Relaxed structures: YPdBi

In YPdBi, every Pd atom was replaced by Ni, Ru or Pt. Each began in the structure of YPdBi, and the atoms and the lattice relaxed within its symmetry.

YNiBi (F-43m), held on the lattice of YPdBi, spin-polarized, relaxed in PBE (GPAW):
{"group": "F-43m", "cell": {"a": 6.725}, "sites": [["Bi", "4a", 0, 0, 0], ["Ni", "4c", 0.25, 0.25, 0.25], ["Y", "4b", 0, 0, 0.5]]}
